MgBe2ZnSeS3 (Cm)

This crystal was derived from MgCd2ZnSe4 (P-42m; itself made from Cd3ZnSe4 by substitution) by replacing Cd by Be, then replacing 75% of the Se by S in an ordered pattern.

Structure relaxed by r2SCAN in our DFT code. Also run on that structure: the hybrid HSE06 (VASP). Relaxed separately: PBEsol (our DFT code).

Computing times, on virtual CPUs of a shared AMD EPYC server
Method | k-points | One run
r2SCAN (our DFT code) | 4×4×4 | 25 s on 1 CPU
PBEsol (our DFT code) | 4×4×4 | 19 s on 1 CPU
r2SCAN+D3(BJ)-ATM (our DFT code) | 4×4×4 | 16 s on 1 CPU
HSE06 (VASP) | 3×3×2 | not given
DD-RSH-CAM (our DFT code) | 3×3×2 | 41 s on 1 CPU
One run is the wall time to compute the 8-atom cell from scratch, at fixed geometry with those k-points, plus any analysis of its bands, orbitals and charges, which differs between methods. One run of DD-RSH-CAM (our DFT code) leaves out the run for its permittivity.

The formation energy's elemental references include the S8 molecule.

Monoclinic, Cm (No. 8), with a = 7.352 Å, b = 7.403 Å, c = 5.385 Å, β = 90.3°
Mg 2a (0.510, 0, 0.009)
Zn 2a (0.995, 0, 0.005)
S 2a (0.754, 0, 0.714), 4b (0.498, 0.256, 0.282)
Se 2a (0.247, 0, 0.720)
Be 4b (0.249, 0.257, 0.494)

Property | Method and value
Band gap (eV) | r2SCAN gives 3.09, HSE06 gives 3.62, PBEsol gives 2.46
Formation energy (eV/atom) | r2SCAN gives −1.155, PBEsol gives −0.989
Volume per atom (Å³) | r2SCAN gives 18.32, PBEsol gives 18.02
Mean static permittivity | r2SCAN gives 7.9, PBEsol gives 8.3
Bulk modulus (GPa) | PBEsol gives 76
Harmonic-mean electron mass (m_e) | r2SCAN gives 0.426, PBEsol gives 0.424

In r2SCAN the gap is direct; the valence edge is mainly S p and Se p. mBEEF in the program VASP has no result, as its relaxation didn't settle in 14 steps.

At 0 K, r2SCAN finds no imaginary vibration at the zone centre. Its r2SCAN energy of mixing from MgBe2ZnSe4 and MgBe2ZnS4 in the P-42m structure is +8 meV/atom.